Computed properties of Tl2Pb2Se3 (C2/m)

The starting structure is a calculated one from the Alexandria database (agm003305076).

Our DFT code relaxed the cell in HSE06, with our DFT code's soft PAW datasets, plane waves to 420 eV, Gaussian smearing of 0.02 eV. That geometry also served for r2SCAN+SOC (our DFT code). A copy was also relaxed with r2SCAN (our DFT code) and the machine-learned potential PET-MAD-S 1.6.

Computing times, on virtual CPUs of a shared AMD EPYC server
Method | k-points | One run
HSE06 (our DFT code) | 6×6×4 | 62 s on 4 CPUs
HSE06 (VASP) | 4×4×2 | not given
r2SCAN (our DFT code) | 6×6×4 | 66 s on 1 CPU
r2SCAN+SOC (our DFT code) | 6×6×4 | 64 s on 2 CPUs
HISS (our DFT code) | 4×4×2 | 74 s on 1 CPU
PET-MAD-S 1.6 | n/a | under 1 s on 1 CPU
One run is the wall time to compute the 7-atom cell from scratch, at fixed geometry with those k-points, plus any analysis of its bands, orbitals and charges, which differs between methods. Semilocal runs correct the energies, forces and stresses of HSE06 (VASP) for a coarse k-mesh, and a single run's time leaves them out.

The crystal is monoclinic (C2/m). Its primitive cell in POSCAR format:
Tl2Pb2Se3
1.0
7.2792 -2.1828 -0.0403
7.2792 2.1828 -0.0403
-0.4994 0 7.1745
Se Tl Pb
3 2 2
Direct
0 0 0
0.2704 0.2704 0.768
0.7296 0.7296 0.232
0.1125 0.1125 0.3901
0.8875 0.8875 0.6099
0.3679 0.3679 0.1165
0.6321 0.6321 0.8835

Tl has 4 Se at 3.04 to 3.43 Å; Pb has 5 Se at 2.79 to 3.12 Å.

Property | HSE06 | r2SCAN | r2SCAN+SOC | PET-MAD-S 1.6
Band gap (eV) | 0.83 | 0.63 | 0.48 | n/a
Formation energy (eV/atom) | −0.498 | −0.558 | n/a | −0.577
Volume per atom (Å³) | 32.56 | 31.76 | n/a | 32.25
Bulk modulus (GPa) | n/a | n/a | n/a | 19
Harmonic-mean electron mass (m_e) | n/a | 0.188 | 0.201 | n/a
Harmonic-mean hole mass (m_e) | n/a | 0.21 | 0.17 | n/a

In HSE06 the gap is indirect; the conduction edge is mainly Pb p and Tl p. PBEsol in our DFT code disagrees on the band gap, giving 0.16 eV.

At 0 K, PBEsol in our DFT code finds no imaginary vibration at the zone centre.